Relaxed structures: CdIn2Se4

One point defect at a time was put into CdIn2Se4: Cd vacancy; In-on-Cd antisite; Cd-on-In antisite. The perfect cell has 28 atoms. Its lattice was held, and the atoms relaxed.

CdIn2Se4 (Fd-3m), relaxed in r2SCAN:
{"group": "Fd-3m", "origin": 2, "cell": {"a": 11.441}, "sites": [["Cd", "8b", 0.125, 0.125, 0.625], ["In", "16c", 0, 0, 0], ["Se", "32e", 0.0092, 0.0092, 0.2408]]}

CdIn2Se4 (Fd-3m), relaxed in r2SCAN+D4:
{"group": "Fd-3m", "origin": 2, "cell": {"a": 11.397}, "sites": [["Cd", "8b", 0.125, 0.125, 0.625], ["In", "16c", 0, 0, 0], ["Se", "32e", 0.009, 0.009, 0.241]]}

A neutral Cd vacancy in CdIn2Se4 (Fd-3m), 28-atom cell, relaxed in r2SCAN:
{"group": "P-4m2", "cell": {"a": 8.09, "c": 11.441}, "sites": [["Cd", "1b", 0.5, 0.5, 0], ["Cd", "2g", 0, 0.5, 0.7476], ["In", "4j", 0, 0.2487, 0.1323], ["In", "4k", 0.2387, 0.5, 0.376], ["Se", "4j", 0, 0.2338, 0.8866], ["Se", "4j", 0, 0.2603, 0.3698], ["Se", "4k", 0.2329, 0.5, 0.1332], ["Se", "4k", 0.2718, 0.5, 0.6172]]}

A neutral Cd vacancy in CdIn2Se4 (Fd-3m), 28-atom cell, relaxed in PBEsol:
{"group": "P-4m2", "cell": {"a": 8.041, "c": 11.372}, "sites": [["Cd", "1b", 0.5, 0.5, 0], ["Cd", "2g", 0, 0.5, 0.7473], ["In", "4j", 0, 0.2483, 0.1335], ["In", "4k", 0.2361, 0.5, 0.3766], ["Se", "4j", 0, 0.2346, 0.887], ["Se", "4j", 0, 0.2573, 0.3713], ["Se", "4k", 0.233, 0.5, 0.1334], ["Se", "4k", 0.2725, 0.5, 0.6177]]}

A neutral In-on-Cd antisite in CdIn2Se4 (Fd-3m), 28-atom cell, relaxed in r2SCAN:
{"group": "P-4m2", "cell": {"a": 8.09, "c": 11.441}, "sites": [["Cd", "1b", 0.5, 0.5, 0], ["Cd", "2g", 0, 0.5, 0.7515], ["In", "1d", 0, 0, 0.5], ["In", "4j", 0, 0.2506, 0.1225], ["In", "4k", 0.2549, 0.5, 0.3746], ["Se", "4j", 0, 0.2311, 0.8829], ["Se", "4j", 0, 0.2679, 0.3674], ["Se", "4k", 0.2317, 0.5, 0.1348], ["Se", "4k", 0.2661, 0.5, 0.6157]]}

A neutral In-on-Cd antisite in CdIn2Se4 (Fd-3m), 28-atom cell, relaxed in PBEsol:
{"group": "P-4m2", "cell": {"a": 8.041, "c": 11.372}, "sites": [["Cd", "1b", 0.5, 0.5, 0], ["Cd", "2g", 0, 0.5, 0.7516], ["In", "1d", 0, 0, 0.5], ["In", "4j", 0, 0.2509, 0.1223], ["In", "4k", 0.2552, 0.5, 0.3744], ["Se", "4j", 0, 0.2311, 0.8826], ["Se", "4j", 0, 0.2686, 0.3668], ["Se", "4k", 0.2321, 0.5, 0.1345], ["Se", "4k", 0.2655, 0.5, 0.6156]]}

A neutral Cd-on-In antisite in CdIn2Se4 (Fd-3m), 28-atom cell, relaxed in r2SCAN:
{"group": "P2/m", "cell": {"a": 8.09, "b": 8.09, "c": 11.441, "beta": 90.0}, "sites": [["Cd", "1a", 0, 0, 0], ["Cd", "2m", 0.2481, 0, 0.6245], ["Cd", "2n", 0.2531, 0.5, 0.8762], ["In", "1d", 0.5, 0, 0], ["In", "1f", 0, 0.5, 0.5], ["In", "1h", 0.5, 0.5, 0.5], ["In", "4o", 0.2487, 0.2491, 0.2495], ["Se", "2m", 0.0198, 0, 0.2436], ["Se", "2m", 0.4827, 0, 0.2417], ["Se", "2n", 0.0166, 0.5, 0.2587], ["Se", "2n", 0.4806, 0.5, 0.2601], ["Se", "4o", 0.2501, 0.2688, 0.4907], ["Se", "4o", 0.2534, 0.2331, 0.0096]]}

A neutral Cd-on-In antisite in CdIn2Se4 (Fd-3m), 28-atom cell, relaxed in PBEsol:
{"group": "P2/m", "cell": {"a": 8.041, "b": 8.041, "c": 11.372, "beta": 90.0}, "sites": [["Cd", "1a", 0, 0, 0], ["Cd", "2m", 0.2481, 0, 0.6247], ["Cd", "2n", 0.2534, 0.5, 0.8766], ["In", "1d", 0.5, 0, 0], ["In", "1f", 0, 0.5, 0.5], ["In", "1h", 0.5, 0.5, 0.5], ["In", "4o", 0.2484, 0.2491, 0.2492], ["Se", "2m", 0.0187, 0, 0.2425], ["Se", "2m", 0.4826, 0, 0.2419], ["Se", "2n", 0.0159, 0.5, 0.2585], ["Se", "2n", 0.4805, 0.5, 0.2596], ["Se", "4o", 0.25, 0.2683, 0.4907], ["Se", "4o", 0.2522, 0.2324, 0.0091]]}

A neutral Cd-on-In antisite in CdIn2Se4 (Fd-3m), 28-atom cell, relaxed in r2SCAN+D4:
{"group": "P2/m", "cell": {"a": 8.059, "b": 8.059, "c": 11.397, "beta": 90.0}, "sites": [["Cd", "1a", 0, 0, 0], ["Cd", "2m", 0.2482, 0, 0.6246], ["Cd", "2n", 0.253, 0.5, 0.8758], ["In", "1d", 0.5, 0, 0], ["In", "1f", 0, 0.5, 0.5], ["In", "1h", 0.5, 0.5, 0.5], ["In", "4o", 0.2487, 0.2489, 0.2496], ["Se", "2m", 0.0194, 0, 0.2435], ["Se", "2m", 0.4829, 0, 0.2417], ["Se", "2n", 0.0165, 0.5, 0.2586], ["Se", "2n", 0.4806, 0.5, 0.2599], ["Se", "4o", 0.25, 0.2684, 0.491], ["Se", "4o", 0.2533, 0.2334, 0.0093]]}
